Relaxed structures: LaYNi4Ga2

In LaYNi4Ga2, one Ni atom in 16 (next to 3 Ga, 1 La, 3 Ni and 3 Y) was replaced by Co, Cu or Zn. All runs used one cell of 32 atoms, in which the atoms and the lattice relaxed.

LaYNi4Ga2 (P-6m2), relaxed in r2SCAN+rVV10:
{"group": "P-6m2", "cell": {"a": 4.13, "c": 9.209}, "sites": [["Ga", "2i", "2/3", "1/3", 0.2633], ["La", "1a", 0, 0, 0], ["Ni", "2g", 0, 0, 0.3102], ["Ni", "2h", "1/3", "2/3", 0.2068], ["Y", "1d", "1/3", "2/3", 0.5]]}

Co substituting for Ni (next to 3 Ga, 1 La, 3 Ni and 3 Y) in LaYNi4Ga2 (P-6m2), 1 in 16, relaxed in r2SCAN:
{"group": "P3m1", "cell": {"a": 8.281, "c": 9.298}, "sites": [["Co", "1a", 0, 0, 0.2899], ["Ga", "1b", "1/3", "2/3", 0.2625], ["Ga", "1b", "1/3", "2/3", 0.7348], ["Ga", "3d", 0.3343, 0.1671, 0.7378], ["Ga", "3d", 0.3345, 0.1673, 0.2651], ["La", "1a", 0, 0, 0], ["La", "3d", 0.0015, 0.5007, 0], ["Ni", "1a", 0, 0, 0.6975], ["Ni", "1c", "2/3", "1/3", 0.2109], ["Ni", "1c", "2/3", "1/3", 0.7935], ["Ni", "3d", 0.0001, 0.5, 0.6905], ["Ni", "3d", 0.0007, 0.5004, 0.3104], ["Ni", "3d", 0.1669, 0.3338, 0.209], ["Ni", "3d", 0.1671, 0.3342, 0.7908], ["Y", "1c", "2/3", "1/3", 0.5015], ["Y", "3d", 0.164, 0.3281, 0.4996]]}

Co substituting for Ni (next to 3 Ga, 1 La, 3 Ni and 3 Y) in LaYNi4Ga2 (P-6m2), 1 in 16, relaxed in PBEsol:
{"group": "P3m1", "cell": {"a": 8.251, "c": 9.079}, "sites": [["Co", "1a", 0, 0, 0.293], ["Ga", "1b", "1/3", "2/3", 0.2644], ["Ga", "1b", "1/3", "2/3", 0.7333], ["Ga", "3d", 0.3345, 0.1672, 0.2649], ["Ga", "3d", 0.3348, 0.1674, 0.7377], ["La", "1a", 0, 0, 0.0008], ["La", "3d", 0.0019, 0.501, 0.0004], ["Ni", "1a", 0, 0, 0.6964], ["Ni", "1c", "2/3", "1/3", 0.2054], ["Ni", "1c", "2/3", "1/3", 0.7985], ["Ni", "3d", 0.0001, 0.5001, 0.6859], ["Ni", "3d", 0.0007, 0.5004, 0.3151], ["Ni", "3d", 0.1673, 0.3345, 0.7954], ["Ni", "3d", 0.1673, 0.3346, 0.2036], ["Y", "1c", "2/3", "1/3", 0.5012], ["Y", "3d", 0.1631, 0.3261, 0.4993]]}

Co substituting for Ni (next to 3 Ga, 1 La, 3 Ni and 3 Y) in LaYNi4Ga2 (P-6m2), 1 in 16, relaxed in r2SCAN+rVV10:
{"group": "P3m1", "cell": {"a": 8.257, "c": 9.213}, "sites": [["Co", "1a", 0, 0, 0.2918], ["Ga", "1b", "1/3", "2/3", 0.2634], ["Ga", "1b", "1/3", "2/3", 0.7342], ["Ga", "3d", 0.3345, 0.1672, 0.7376], ["Ga", "3d", 0.3345, 0.1673, 0.2652], ["La", "1a", 0, 0, 0.0003], ["La", "3d", 0.0016, 0.5008, 0.0002], ["Ni", "1a", 0, 0, 0.6968], ["Ni", "1c", "2/3", "1/3", 0.2086], ["Ni", "1c", "2/3", "1/3", 0.7953], ["Ni", "3d", 0.0001, 0.5, 0.6885], ["Ni", "3d", 0.0007, 0.5004, 0.3124], ["Ni", "3d", 0.167, 0.334, 0.207], ["Ni", "3d", 0.1671, 0.3343, 0.7924], ["Y", "1c", "2/3", "1/3", 0.5013], ["Y", "3d", 0.1637, 0.3274, 0.4994]]}

Co substituting for Ni (next to 3 Ga, 1 La, 3 Ni and 3 Y) in LaYNi4Ga2 (P-6m2), 1 in 16, relaxed in HSE06:
{"group": "P3m1", "cell": {"a": 8.34, "c": 9.11}, "sites": [["Co", "1a", 0, 0, 0.3037], ["Ga", "1b", "1/3", "2/3", 0.2622], ["Ga", "1b", "1/3", "2/3", 0.7341], ["Ga", "3d", 0.3322, 0.1661, 0.2658], ["Ga", "3d", 0.3345, 0.1673, 0.738], ["La", "1a", 0, 0, 0.0025], ["La", "3d", 0.0011, 0.5005, 0.9999], ["Ni", "1a", 0, 0, 0.6942], ["Ni", "1c", "2/3", "1/3", 0.2082], ["Ni", "1c", "2/3", "1/3", 0.7976], ["Ni", "3d", 0.0001, 0.5, 0.6863], ["Ni", "3d", 0.0004, 0.5002, 0.3137], ["Ni", "3d", 0.167, 0.334, 0.7945], ["Ni", "3d", 0.1671, 0.3342, 0.2023], ["Y", "1c", "2/3", "1/3", 0.5017], ["Y", "3d", 0.1629, 0.3257, 0.498]]}

Cu substituting for Ni (next to 3 Ga, 1 La, 3 Ni and 3 Y) in LaYNi4Ga2 (P-6m2), 1 in 16, relaxed in r2SCAN:
{"group": "P3m1", "cell": {"a": 8.294, "c": 9.307}, "sites": [["Cu", "1a", 0, 0, 0.3212], ["Ga", "1b", "1/3", "2/3", 0.2629], ["Ga", "1b", "1/3", "2/3", 0.7407], ["Ga", "3d", 0.332, 0.166, 0.7359], ["Ga", "3d", 0.3359, 0.1679, 0.2588], ["La", "1a", 0, 0, 0.9971], ["La", "3d", 0.5004, 0.0008, 0.9994], ["Ni", "1a", 0, 0, 0.6818], ["Ni", "1c", "2/3", "1/3", 0.2064], ["Ni", "1c", "2/3", "1/3", 0.7886], ["Ni", "3d", 0.0001, 0.5, 0.3067], ["Ni", "3d", 0.1661, 0.3321, 0.2115], ["Ni", "3d", 0.1661, 0.3322, 0.7926], ["Ni", "3d", 0.5001, 0.0002, 0.6932], ["Y", "1c", "2/3", "1/3", 0.4983], ["Y", "3d", 0.171, 0.3419, 0.5029]]}

Cu substituting for Ni (next to 3 Ga, 1 La, 3 Ni and 3 Y) in LaYNi4Ga2 (P-6m2), 1 in 16, relaxed in PBEsol:
{"group": "P3m1", "cell": {"a": 8.267, "c": 9.073}, "sites": [["Cu", "1a", 0, 0, 0.3278], ["Ga", "1b", "1/3", "2/3", 0.2614], ["Ga", "1b", "1/3", "2/3", 0.7413], ["Ga", "3d", 0.3316, 0.1658, 0.7348], ["Ga", "3d", 0.3354, 0.1677, 0.2603], ["La", "1a", 0, 0, 0.9981], ["La", "3d", 0.5007, 0.0014, 0.9995], ["Ni", "1a", 0, 0, 0.6755], ["Ni", "1c", "2/3", "1/3", 0.2016], ["Ni", "1c", "2/3", "1/3", 0.7944], ["Ni", "3d", 0, 0.5, 0.3105], ["Ni", "3d", 0.1659, 0.3317, 0.2056], ["Ni", "3d", 0.1659, 0.3318, 0.7978], ["Ni", "3d", 0.5001, 0.0001, 0.6894], ["Y", "1c", "2/3", "1/3", 0.4988], ["Y", "3d", 0.1716, 0.3433, 0.5025]]}

Cu substituting for Ni (next to 3 Ga, 1 La, 3 Ni and 3 Y) in LaYNi4Ga2 (P-6m2), 1 in 16, relaxed in r2SCAN+rVV10:
{"group": "P3m1", "cell": {"a": 8.269, "c": 9.228}, "sites": [["Cu", "1a", 0, 0, 0.3236], ["Ga", "1b", "1/3", "2/3", 0.2625], ["Ga", "1b", "1/3", "2/3", 0.7408], ["Ga", "3d", 0.3318, 0.1659, 0.7355], ["Ga", "3d", 0.3357, 0.1678, 0.2594], ["La", "1a", 0, 0, 0.9977], ["La", "3d", 0.5005, 0.0009, 0.9994], ["Ni", "1a", 0, 0, 0.6795], ["Ni", "1c", "2/3", "1/3", 0.2049], ["Ni", "1c", "2/3", "1/3", 0.7903], ["Ni", "3d", 0, 0.5, 0.3082], ["Ni", "3d", 0.166, 0.332, 0.2096], ["Ni", "3d", 0.166, 0.3321, 0.7942], ["Ni", "3d", 0.5001, 0.0002, 0.6918], ["Y", "1c", "2/3", "1/3", 0.4985], ["Y", "3d", 0.1711, 0.3423, 0.5027]]}

Cu substituting for Ni (next to 3 Ga, 1 La, 3 Ni and 3 Y) in LaYNi4Ga2 (P-6m2), 1 in 16, relaxed in HSE06:
{"group": "P3m1", "cell": {"a": 8.369, "c": 9.099}, "sites": [["Cu", "1a", 0, 0, 0.3256], ["Ga", "1b", "1/3", "2/3", 0.2628], ["Ga", "1b", "1/3", "2/3", 0.7411], ["Ga", "3d", 0.332, 0.166, 0.7354], ["Ga", "3d", 0.3375, 0.1687, 0.2588], ["La", "1a", 0, 0, 0.9961], ["La", "3d", 0.5004, 0.0009, 0.9992], ["Ni", "1a", 0, 0, 0.6767], ["Ni", "1c", "2/3", "1/3", 0.2013], ["Ni", "1c", "2/3", "1/3", 0.794], ["Ni", "3d", 0.0003, 0.5001, 0.3114], ["Ni", "3d", 0.1658, 0.3317, 0.207], ["Ni", "3d", 0.1661, 0.3321, 0.7975], ["Ni", "3d", 0.5, 0, 0.6886], ["Y", "1c", "2/3", "1/3", 0.4987], ["Y", "3d", 0.1717, 0.3434, 0.5033]]}

Zn substituting for Ni (next to 3 Ga, 1 La, 3 Ni and 3 Y) in LaYNi4Ga2 (P-6m2), 1 in 16, relaxed in r2SCAN (doubtful: the result may have an error that comes from the set-up or the analysis):
{"group": "P3m1", "cell": {"a": 8.307, "c": 9.326}, "sites": [["Ga", "1b", "1/3", "2/3", 0.2612], ["Ga", "1b", "1/3", "2/3", 0.7449], ["Ga", "3d", 0.3303, 0.1651, 0.7347], ["Ga", "3d", 0.339, 0.1695, 0.2547], ["La", "1a", 0, 0, 0.9938], ["La", "3d", 0.5007, 0.0013, 0.9988], ["Ni", "1a", 0, 0, 0.6674], ["Ni", "1c", "2/3", "1/3", 0.2048], ["Ni", "1c", "2/3", "1/3", 0.7853], ["Ni", "3d", 0.0006, 0.5003, 0.3053], ["Ni", "3d", 0.1649, 0.3298, 0.2153], ["Ni", "3d", 0.1654, 0.3309, 0.7939], ["Ni", "3d", 0.5003, 0.0005, 0.6949], ["Y", "1c", "2/3", "1/3", 0.497], ["Y", "3d", 0.1755, 0.3509, 0.5059], ["Zn", "1a", 0, 0, 0.3353]]}

Zn substituting for Ni (next to 3 Ga, 1 La, 3 Ni and 3 Y) in LaYNi4Ga2 (P-6m2), 1 in 16, relaxed in PBEsol (doubtful: the result may have an error that comes from the set-up or the analysis):
{"group": "P3m1", "cell": {"a": 8.279, "c": 9.101}, "sites": [["Ga", "1b", "1/3", "2/3", 0.2582], ["Ga", "1b", "1/3", "2/3", 0.7465], ["Ga", "3d", 0.3296, 0.1648, 0.7332], ["Ga", "3d", 0.3384, 0.1692, 0.2566], ["La", "1a", 0, 0, 0.9967], ["La", "3d", 0.5011, 0.0022, 0.999], ["Ni", "1a", 0, 0, 0.6605], ["Ni", "1c", "2/3", "1/3", 0.2008], ["Ni", "1c", "2/3", "1/3", 0.7911], ["Ni", "3d", 0.0006, 0.5003, 0.3083], ["Ni", "3d", 0.1647, 0.3295, 0.2094], ["Ni", "3d", 0.1651, 0.3301, 0.7982], ["Ni", "3d", 0.5002, 0.0004, 0.6921], ["Y", "1c", "2/3", "1/3", 0.4977], ["Y", "3d", 0.1767, 0.3534, 0.5051], ["Zn", "1a", 0, 0, 0.3434]]}

Zn substituting for Ni (next to 3 Ga, 1 La, 3 Ni and 3 Y) in LaYNi4Ga2 (P-6m2), 1 in 16, relaxed in r2SCAN+rVV10 (doubtful: the result may have an error that comes from the set-up or the analysis):
{"group": "P3m1", "cell": {"a": 8.282, "c": 9.249}, "sites": [["Ga", "1b", "1/3", "2/3", 0.2602], ["Ga", "1b", "1/3", "2/3", 0.7454], ["Ga", "3d", 0.33, 0.165, 0.7341], ["Ga", "3d", 0.3386, 0.1693, 0.2554], ["La", "1a", 0, 0, 0.995], ["La", "3d", 0.5008, 0.0016, 0.9989], ["Ni", "1a", 0, 0, 0.6646], ["Ni", "1c", "2/3", "1/3", 0.2037], ["Ni", "1c", "2/3", "1/3", 0.787], ["Ni", "3d", 0.0005, 0.5003, 0.3065], ["Ni", "3d", 0.1649, 0.3298, 0.2134], ["Ni", "3d", 0.1653, 0.3306, 0.7951], ["Ni", "3d", 0.5003, 0.0006, 0.6939], ["Y", "1c", "2/3", "1/3", 0.4972], ["Y", "3d", 0.1759, 0.3517, 0.5055], ["Zn", "1a", 0, 0, 0.3382]]}

Zn substituting for Ni (next to 3 Ga, 1 La, 3 Ni and 3 Y) in LaYNi4Ga2 (P-6m2), 1 in 16, relaxed in HSE06 (doubtful: the result may have an error that comes from the set-up or the analysis):
{"group": "P3m1", "cell": {"a": 8.388, "c": 9.106}, "sites": [["Ga", "1b", "1/3", "2/3", 0.2613], ["Ga", "1b", "1/3", "2/3", 0.7451], ["Ga", "3d", 0.3307, 0.1654, 0.734], ["Ga", "3d", 0.341, 0.1705, 0.2558], ["La", "1a", 0, 0, 0.9929], ["La", "3d", 0.5007, 0.0013, 0.9988], ["Ni", "1a", 0, 0, 0.6638], ["Ni", "1c", "2/3", "1/3", 0.2002], ["Ni", "1c", "2/3", "1/3", 0.7911], ["Ni", "3d", 0.0008, 0.5004, 0.3101], ["Ni", "3d", 0.1645, 0.329, 0.2101], ["Ni", "3d", 0.1654, 0.3308, 0.7983], ["Ni", "3d", 0.5, 0, 0.6902], ["Y", "1c", "2/3", "1/3", 0.498], ["Y", "3d", 0.1758, 0.3515, 0.5059], ["Zn", "1a", 0, 0, 0.3379]]}
